Relaxed structures: La2Au2Ga

Films of La2Au2Ga with (100) faces were cut to different thicknesses. Each has the bulk's composition, and bare surfaces. Indices refer to the conventional cell of the ordered crystal (P4/mbm). The in-plane lattice was held at the bulk's, and all atoms relaxed.

La2Au2Ga (P4/mbm), relaxed in PBEsol:
{"group": "P4/mbm", "cell": {"a": 7.867, "c": 4.006}, "sites": [["Au", "4h", 0.1273, 0.3727, 0.5], ["Ga", "2b", 0, 0, 0.5], ["La", "4g", 0.1775, 0.6775, 0]]}

The (100) surface of La2Au2Ga (P4/mbm), 3.9 Å film, relaxed in r2SCAN:
5
Lattice="8.0143 0 0 0 4.0187 0 0 0 15.7924" pbc="T T F"
Au 0.729 2.009 6.493
La 6.266 0 7.215
Ga 4.007 2.009 7.896
La 1.748 0 8.577
Au 7.285 2.009 9.299

The (100) surface of La2Au2Ga (P4/mbm), 3.9 Å film, relaxed in PBEsol:
5
Lattice="7.8674 0 0 0 4.0059 0 0 0 15.7924" pbc="T T F"
Au 0.862 2.003 6.63
La 6.201 0 7.096
Ga 3.934 2.003 7.896
La 1.667 0 8.696
Au 7.006 2.003 9.162

The (100) surface of La2Au2Ga (P4/mbm), 7.9 Å film, relaxed in r2SCAN:
10
Lattice="8.0143 0 0 0 4.0187 0 0 0 19.7257" pbc="T T F"
Au 0.561 2.009 6.522
La 6.166 0 6.852
Ga 4.419 2.009 8.464
La 1.798 0 8.667
Au 7.091 2.009 9.017
Au 3.084 2.009 10.708
La 5.805 0 11.059
Ga 0.412 2.009 11.261
La 2.159 0 12.874
Au 4.568 2.009 13.204

The (100) surface of La2Au2Ga (P4/mbm), 7.9 Å film, relaxed in PBEsol:
10
Lattice="7.8674 0 0 0 4.0059 0 0 0 19.7257" pbc="T T F"
Au 0.594 2.003 6.597
La 6.081 0 6.865
Ga 4.306 2.003 8.441
La 1.74 0 8.72
Au 6.948 2.003 9.013
Au 3.015 2.003 10.713
La 5.673 0 11.005
Ga 0.372 2.003 11.284
La 2.147 0 12.861
Au 4.527 2.003 13.129

The (100) surface of La2Au2Ga (P4/mbm), 11.8 Å film, relaxed in r2SCAN:
15
Lattice="8.0143 0 0 0 4.0187 0 0 0 23.659" pbc="T T F"
Au 0.58 2.009 6.523
La 6.062 0 6.744
Ga 4.097 2.009 8.161
La 1.527 0 8.847
Au 6.979 2.009 8.883
La 5.582 0 10.668
Au 3.027 2.009 10.681
Ga 0 2.009 11.829
La 2.433 0 12.991
Au 4.987 2.009 12.978
La 6.487 0 14.812
Au 1.035 2.009 14.776
Ga 3.917 2.009 15.498
La 1.953 0 16.915
Au 7.434 2.009 17.136

The (100) surface of La2Au2Ga (P4/mbm), 11.8 Å film, relaxed in PBEsol:
15
Lattice="7.8674 0 0 0 4.0059 0 0 0 23.659" pbc="T T F"
Au 0.745 2.003 6.716
La 6.044 0 6.802
Ga 4.002 2.003 8.166
Au 6.834 2.003 8.92
La 1.481 0 8.977
La 5.451 0 10.653
Au 2.963 2.003 10.723
Ga 0 2.003 11.829
Au 4.904 2.003 12.936
La 2.416 0 13.006
La 6.386 0 14.682
Au 1.033 2.003 14.739
Ga 3.865 2.003 15.493
La 1.823 0 16.857
Au 7.122 2.003 16.943

The (100) surface of La2Au2Ga (P4/mbm), 15.7 Å film, relaxed in r2SCAN:
20
Lattice="8.0143 0 0 0 4.0187 0 0 0 27.5922" pbc="T T F"
Au 0.562 2.009 6.352
La 6.126 0 6.66
Ga 4.31 2.009 8.21
La 1.715 0 8.617
Au 7.086 2.009 8.815
Au 3.057 2.009 10.582
La 5.696 0 10.664
Ga 0.379 2.009 11.213
La 2.344 0 12.916
Au 4.79 2.009 12.944
Au 0.783 2.009 14.649
La 6.351 0 14.676
Ga 4.386 2.009 16.379
La 1.689 0 16.929
Au 7.064 2.009 17.01
Au 3.079 2.009 18.777
La 5.723 0 18.975
Ga 0.303 2.009 19.383
La 2.119 0 20.932
Au 4.569 2.009 21.24

The (100) surface of La2Au2Ga (P4/mbm), 15.7 Å film, relaxed in PBEsol:
20
Lattice="7.8674 0 0 0 4.0059 0 0 0 27.5922" pbc="T T F"
Au 0.675 2.003 6.64
La 6.077 0 6.835
Ga 4.149 2.003 8.287
La 1.616 0 8.89
Au 6.935 2.003 8.97
La 5.516 0 10.685
Au 2.953 2.003 10.729
Ga 0.267 2.003 11.573
Au 4.774 2.003 12.96
La 2.441 0 13.083
La 6.375 0 14.509
Au 0.841 2.003 14.632
Ga 4.2 2.003 16.019
La 1.583 0 16.907
Au 6.887 2.003 16.863
Au 3.001 2.003 18.622
La 5.55 0 18.702
Ga 0.215 2.003 19.305
La 2.144 0 20.758
Au 4.608 2.003 20.952
